Relaxed structures: PdNiSn

In PdNiSn, every Ni atom was replaced by Co, Cu or Ag. Each began in the structure of PdNiSn, and the atoms and the lattice relaxed within its symmetry.

PdNiSn (P4/nmm), unstable to distortion according to a learned potential, relaxed in PBEsol (VASP):
{"group": "P4/nmm", "origin": 2, "cell": {"a": 3.803, "c": 6.486}, "sites": [["Ni", "2a", 0.25, 0.75, 0], ["Pd", "2c", 0.25, 0.25, 0.6665], ["Sn", "2c", 0.25, 0.25, 0.2591]]}

PdNiSn (P4/nmm), unstable to distortion according to a learned potential, relaxed in SOGGA (VASP):
{"group": "P4/nmm", "origin": 2, "cell": {"a": 3.788, "c": 6.464}, "sites": [["Ni", "2a", 0.25, 0.75, 0], ["Pd", "2c", 0.25, 0.25, 0.6671], ["Sn", "2c", 0.25, 0.25, 0.2596]]}

PdCoSn (P4/nmm), spin-polarized, unstable to distortion according to a learned potential, relaxed in SOGGA (VASP):
{"group": "P4/nmm", "origin": 2, "cell": {"a": 3.828, "c": 6.347}, "sites": [["Co", "2a", 0.25, 0.75, 0], ["Pd", "2c", 0.25, 0.25, 0.6913], ["Sn", "2c", 0.25, 0.25, 0.2715]]}

PdCoSn (P4/nmm), spin-polarized, unstable to distortion according to a learned potential, relaxed in r2SCAN (GPAW) (doubtful):
{"group": "P4/nmm", "origin": 2, "cell": {"a": 3.87, "c": 6.624}, "sites": [["Co", "2a", 0.25, 0.75, 0], ["Pd", "2c", 0.25, 0.25, 0.7192], ["Sn", "2c", 0.25, 0.25, 0.3068]]}

PdCuSn (P4/nmm), unstable to distortion according to a learned potential, relaxed in SOGGA (VASP):
{"group": "P4/nmm", "origin": 2, "cell": {"a": 3.861, "c": 6.512}, "sites": [["Cu", "2a", 0.25, 0.75, 0], ["Pd", "2c", 0.25, 0.25, 0.7229], ["Sn", "2c", 0.25, 0.25, 0.3084]]}

PdCuSn (P4/nmm), unstable to distortion according to a learned potential, relaxed in r2SCAN (GPAW):
{"group": "P4/nmm", "origin": 2, "cell": {"a": 3.916, "c": 6.55}, "sites": [["Cu", "2a", 0.25, 0.75, 0], ["Pd", "2c", 0.25, 0.25, 0.7205], ["Sn", "2c", 0.25, 0.25, 0.3042]]}

PdAgSn (P4/nmm), unstable to distortion according to a learned potential, relaxed in SOGGA (VASP):
{"group": "P4/nmm", "origin": 2, "cell": {"a": 3.925, "c": 6.999}, "sites": [["Ag", "2a", 0.25, 0.75, 0], ["Pd", "2c", 0.25, 0.25, 0.7061], ["Sn", "2c", 0.25, 0.25, 0.3248]]}

PdAgSn (P4/nmm), unstable to distortion according to a learned potential, relaxed in r2SCAN (GPAW):
{"group": "P4/nmm", "origin": 2, "cell": {"a": 3.976, "c": 7.138}, "sites": [["Ag", "2a", 0.25, 0.75, 0], ["Pd", "2c", 0.25, 0.25, 0.7043], ["Sn", "2c", 0.25, 0.25, 0.3264]]}

PdAgSn (P4/nmm), held on the lattice of PdNiSn, relaxed in PBEsol (VASP):
{"group": "P4/nmm", "origin": 2, "cell": {"a": 3.803, "c": 6.485}, "sites": [["Ag", "2a", 0.25, 0.75, 0], ["Pd", "2c", 0.25, 0.25, 0.7026], ["Sn", "2c", 0.25, 0.25, 0.3181]]}

PdAgSn (P4/nmm), held on the lattice of PdNiSn, relaxed in SOGGA (VASP):
{"group": "P4/nmm", "origin": 2, "cell": {"a": 3.788, "c": 6.464}, "sites": [["Ag", "2a", 0.25, 0.75, 0], ["Pd", "2c", 0.25, 0.25, 0.7026], ["Sn", "2c", 0.25, 0.25, 0.318]]}

PdAgSn (P4/nmm), held on the lattice of PdNiSn, relaxed in r2SCAN (GPAW):
{"group": "P4/nmm", "origin": 2, "cell": {"a": 3.824, "c": 6.546}, "sites": [["Ag", "2a", 0.25, 0.75, 0], ["Pd", "2c", 0.25, 0.25, 0.7007], ["Sn", "2c", 0.25, 0.25, 0.3181]]}
